Crystal record: Ge2Ti2Se5 (P-3m1)

This crystal was built from Ge2Ti2Te5 (P-3m1; itself made from Ge2Sb2Te5 by substitution) by replacing Te by Se.

Method
Quantum ESPRESSO relaxed the cell in rev-vdW-DF2, with GBRV 1.5 ultrasoft PBE pseudopotentials, cutoffs of 40 Ry for the orbitals and 320 Ry for the density, and Gaussian smearing of 0.1 eV. A copy was also relaxed with vdW-DF-cx (VASP).

Computing times, on virtual CPUs of a shared server
Method | k-points | One run
rev-vdW-DF2 (Quantum ESPRESSO) | 10×10×2 | 4.7 min on 8 CPUs
vdW-DF-cx (VASP) | 10×10×2 | not given
r2SCAN (GPAW) | 10×10×2 | not given
One run is the wall time to compute the 9-atom cell from scratch, at fixed geometry with those k-points, plus any analysis of its bands, orbitals and charges, which differs between methods.

A machine-learned potential finds that this structure, once disturbed, distorts and gains at least 64 meV per atom. The density of states is a broadened average over interpolated bands, and can be 20% or more from the value at the Fermi level itself.

Structure
The crystal is trigonal (P-3m1). Its primitive cell in JSON:
{"lattice_angstrom": [[1.7642, 0.0, 3.0557], [1.7642, 0.0, -3.0557], [0.0, 17.9701, 0.0]], "species": ["Ti", "Ti", "Ge", "Ge", "Se", "Se", "Se", "Se", "Se"], "fractional": [[0.0, 0.0, 0.6666], [0.0, 0.0, 0.3334], [0.3333, 0.6667, 0.8975], [0.6667, 0.3333, 0.1025], [0.0, 0.0, 0.0], [0.6667, 0.3333, 0.7549], [0.3333, 0.6667, 0.2451], [0.3333, 0.6667, 0.582], [0.6667, 0.3333, 0.418]]}

Stability
At 0 K, local-orbital LDA in the program SIESTA finds no imaginary vibration at the zone centre.

Properties
Property | rev-vdW-DF2 | vdW-DF-cx
Formation energy (eV/atom) | −0.703 | −0.723
Volume per atom (Å³) | 21.53 | 20.92
Density of states at E_F (states/eV per atom) | 0.48 | 0.49

It has no band gap in rev-vdW-DF2.